Relaxed structures: Pb2Ti4O9F2

Shear strain was applied to Pb2Ti4O9F2 between [010] and [100]. The strain is the decrease of the right angle between them, in hundredths of a radian. Indices refer to the conventional cell of the ordered crystal (C2/m). Only the atoms relaxed in the strained cells.

Pb2Ti4O9F2 (C2/m), relaxed in PBEsol (Quantum ESPRESSO):
{"group": "C2/m", "cell": {"a": 14.732, "b": 3.804, "c": 10.249, "beta": 133.15}, "sites": [["F", "4i", 0.214, 0.5, 0.0631], ["O", "2b", 0, 0.5, 0], ["O", "4i", 0.0619, 0.5, 0.6637], ["O", "4i", 0.1195, 0.5, 0.3522], ["O", "4i", 0.1482, 0, 0.5701], ["O", "4i", 0.1975, 0, 0.2413], ["Pb", "4i", 0.0828, 0, 0.8395], ["Ti", "4i", 0.1212, 0.5, 0.5465], ["Ti", "4i", 0.1603, 0.5, 0.2254]]}

Pb2Ti4O9F2 (C2/m), +1.12% shear strain between [010] and [100], relaxed in PBEsol (Quantum ESPRESSO):
{"group": "P-1", "cell": {"a": 3.804, "b": 7.587, "c": 7.723, "alpha": 84.04, "beta": 75.77, "gamma": 76.12}, "sites": [["F", "2i", 0.286, 0.3648, 0.0631], ["O", "1d", 0.5, 0, 0], ["O", "2i", 0.149, 0.2737, 0.4299], ["O", "2i", 0.1985, 0.8462, 0.7587], ["O", "2i", 0.3773, 0.8869, 0.3522], ["O", "2i", 0.4359, 0.4601, 0.6637], ["Pb", "2i", 0.0862, 0.6739, 0.1605], ["Ti", "2i", 0.3384, 0.0951, 0.2254], ["Ti", "2i", 0.3783, 0.6959, 0.5465]]}

Pb2Ti4O9F2 (C2/m), +2.25% shear strain between [010] and [100], relaxed in PBEsol (Quantum ESPRESSO):
{"group": "P-1", "cell": {"a": 3.804, "b": 7.567, "c": 7.722, "alpha": 84.19, "beta": 75.8, "gamma": 76.73}, "sites": [["F", "2i", 0.2861, 0.3647, 0.0632], ["O", "1d", 0.5, 0, 0], ["O", "2i", 0.1499, 0.2737, 0.4298], ["O", "2i", 0.1995, 0.8462, 0.7587], ["O", "2i", 0.3741, 0.8869, 0.3522], ["O", "2i", 0.4336, 0.46, 0.6637], ["Pb", "2i", 0.0896, 0.6739, 0.1603], ["Ti", "2i", 0.337, 0.0951, 0.2255], ["Ti", "2i", 0.3778, 0.6958, 0.5465]]}

Pb2Ti4O9F2 (C2/m), +3.38% shear strain between [010] and [100], relaxed in PBEsol (Quantum ESPRESSO):
{"group": "P-1", "cell": {"a": 3.805, "b": 7.546, "c": 7.721, "alpha": 84.34, "beta": 75.83, "gamma": 77.34}, "sites": [["F", "2i", 0.2864, 0.3646, 0.0632], ["O", "1d", 0.5, 0, 0], ["O", "2i", 0.1508, 0.2737, 0.4297], ["O", "2i", 0.2005, 0.8462, 0.7587], ["O", "2i", 0.3709, 0.8868, 0.3522], ["O", "2i", 0.4316, 0.4599, 0.6637], ["Pb", "2i", 0.0941, 0.6739, 0.1601], ["Ti", "2i", 0.3356, 0.0951, 0.2255], ["Ti", "2i", 0.3776, 0.6958, 0.5465]]}
